Relaxed structures: CuGaSe2

In CuGaSe2, one Cu atom in 8 was replaced by B or Sc. All runs used one cell of 32 atoms, in which the atoms and the lattice relaxed.

B substituting for Cu in CuGaSe2 (I-42d), 1 in 8, relaxed in r2SCAN (VASP):
{"group": "I-4", "cell": {"a": 7.979, "c": 21.855}, "sites": [["B", "2c", 0, 0.5, 0.25], ["Cu", "2a", 0, 0, 0], ["Cu", "2b", 0, 0, 0.5], ["Cu", "2d", 0, 0.5, 0.75], ["Cu", "8g", 0.2423, 0.2545, 0.1276], ["Ga", "4e", 0, 0, 0.2523], ["Ga", "4f", 0, 0.5, 0.5079], ["Ga", "8g", 0.2368, 0.7504, 0.1257], ["Se", "8g", 0.0005, 0.7639, 0.5686], ["Se", "8g", 0.0013, 0.7486, 0.8127], ["Se", "8g", 0.0017, 0.7151, 0.3056], ["Se", "8g", 0.0055, 0.252, 0.0594]]}

B substituting for Cu in CuGaSe2 (I-42d), 1 in 8, relaxed in PBEsol (GPAW):
{"group": "I-4", "cell": {"a": 7.943, "c": 21.876}, "sites": [["B", "2c", 0, 0.5, 0.25], ["Cu", "2a", 0, 0, 0], ["Cu", "2b", 0, 0, 0.5], ["Cu", "2d", 0, 0.5, 0.75], ["Cu", "8g", 0.2411, 0.2556, 0.1277], ["Ga", "4e", 0, 0, 0.2517], ["Ga", "4f", 0, 0.5, 0.5088], ["Ga", "8g", 0.2369, 0.7503, 0.1257], ["Se", "8g", 0.0026, 0.2326, 0.569], ["Se", "8g", 0.0036, 0.7143, 0.3055], ["Se", "8g", 0.0043, 0.7459, 0.8128], ["Se", "8g", 0.0078, 0.2504, 0.0592]]}

Sc substituting for Cu in CuGaSe2 (I-42d), 1 in 8, relaxed in r2SCAN (VASP):
{"group": "I-4", "cell": {"a": 8.025, "c": 22.579}, "sites": [["Cu", "2a", 0, 0, 0], ["Cu", "2b", 0, 0, 0.5], ["Cu", "2d", 0, 0.5, 0.75], ["Cu", "8g", 0.2386, 0.7524, 0.8765], ["Ga", "4e", 0, 0, 0.2501], ["Ga", "4f", 0, 0.5, 0.0007], ["Ga", "8g", 0.2406, 0.2517, 0.8797], ["Sc", "2c", 0, 0.5, 0.25], ["Se", "8g", 0.0002, 0.7524, 0.3202], ["Se", "8g", 0.0027, 0.2461, 0.061], ["Se", "8g", 0.0027, 0.2563, 0.8135], ["Se", "8g", 0.0059, 0.2489, 0.5607]]}

Sc substituting for Cu in CuGaSe2 (I-42d), 1 in 8, relaxed in PBEsol (GPAW):
{"group": "I-4", "cell": {"a": 7.997, "c": 22.516}, "sites": [["Cu", "2a", 0, 0, 0], ["Cu", "2b", 0, 0, 0.5], ["Cu", "2d", 0, 0.5, 0.75], ["Cu", "8g", 0.2407, 0.7531, 0.8759], ["Ga", "4e", 0, 0, 0.2496], ["Ga", "4f", 0, 0.5, 0.0008], ["Ga", "8g", 0.2397, 0.2525, 0.8798], ["Sc", "2c", 0, 0.5, 0.25], ["Se", "8g", 0.0017, 0.7427, 0.8127], ["Se", "8g", 0.0021, 0.7532, 0.3194], ["Se", "8g", 0.0061, 0.2441, 0.0613], ["Se", "8g", 0.0106, 0.2466, 0.5608]]}
